Relaxed structures: RuIr2Si6

Films of RuIr2Si6 with (100) faces were cut to different thicknesses. Each has the bulk's composition, and bare surfaces. Indices refer to the conventional cell of the ordered crystal (I4/mmm). On the cubic axes of the simpler crystal in which Ir and Ru aren't told apart, (100) is of the type {110}. The in-plane lattice was held at the bulk's, and all atoms relaxed.

The (100) surface of RuIr2Si6 (I4/mmm), 3.9 Å film, relaxed in PBEsol (GPAW):
18
Lattice="17.4778 0 0 0 3.952 0 0 0 14.9731" pbc="T T F"
Ru 0 1.976 5.343
Si 1.314 0 5.751
Si 16.164 0 5.751
Si 4.851 0 6.884
Si 12.627 0 6.884
Ir 6.116 1.976 7.272
Ir 11.362 1.976 7.272
Si 7.541 0 7.479
Si 9.937 0 7.479
Si 1.198 1.976 7.494
Si 16.28 1.976 7.494
Ir 2.623 0 7.701
Ir 14.855 0 7.701
Si 3.888 1.976 8.089
Si 13.59 1.976 8.089
Si 7.425 1.976 9.222
Si 10.053 1.976 9.222
Ru 8.739 0 9.631

The (100) surface of RuIr2Si6 (I4/mmm), 5.9 Å film, relaxed in PBEsol (GPAW):
27
Lattice="17.4778 0 0 0 3.952 0 0 0 16.9462" pbc="T T F"
Ru 0 1.976 6.477
Ir 5.817 1.976 6.545
Ir 11.661 1.976 6.545
Si 4.461 0 6.586
Si 7.211 0 6.634
Si 10.267 0 6.634
Si 13.017 0 6.586
Si 1.346 0 6.651
Si 16.131 0 6.651
Ir 2.928 0 8.473
Ru 8.739 0 8.473
Ir 14.55 0 8.473
Si 1.364 1.976 8.473
Si 4.37 1.976 8.473
Si 7.283 1.976 8.473
Si 10.195 1.976 8.473
Si 13.108 1.976 8.473
Si 16.114 1.976 8.473
Si 1.346 0 10.296
Si 7.211 0 10.312
Si 10.267 0 10.312
Si 16.131 0 10.296
Si 4.461 0 10.36
Si 13.017 0 10.36
Ir 5.817 1.976 10.401
Ir 11.661 1.976 10.401
Ru 0 1.976 10.469

The (100) surface of RuIr2Si6 (I4/mmm), 7.9 Å film, relaxed in PBEsol (GPAW):
36
Lattice="17.4778 0 0 0 3.952 0 0 0 18.9193" pbc="T T F"
Ru 0 1.976 6.31
Si 1.359 0 6.539
Si 4.339 0 6.525
Si 13.138 0 6.525
Si 16.119 0 6.539
Ir 5.665 1.976 6.609
Ir 11.813 1.976 6.609
Si 7.035 0 6.79
Si 10.443 0 6.79
Si 1.322 1.976 8.327
Si 16.156 1.976 8.327
Ru 8.739 0 8.435
Ir 2.838 0 8.461
Ir 14.64 0 8.461
Si 7.291 1.976 8.455
Si 10.187 1.976 8.455
Si 4.302 1.976 8.561
Si 13.176 1.976 8.561
Si 4.437 0 10.359
Si 13.041 0 10.359
Si 1.448 0 10.464
Si 16.03 0 10.464
Ru 0 1.976 10.484
Ir 5.901 1.976 10.458
Ir 11.577 1.976 10.458
Si 7.417 0 10.592
Si 10.061 0 10.592
Si 1.704 1.976 12.129
Si 15.773 1.976 12.129
Ir 3.074 0 12.311
Ir 14.404 0 12.311
Si 4.399 1.976 12.395
Si 7.38 1.976 12.38
Si 10.098 1.976 12.38
Si 13.078 1.976 12.395
Ru 8.739 0 12.609
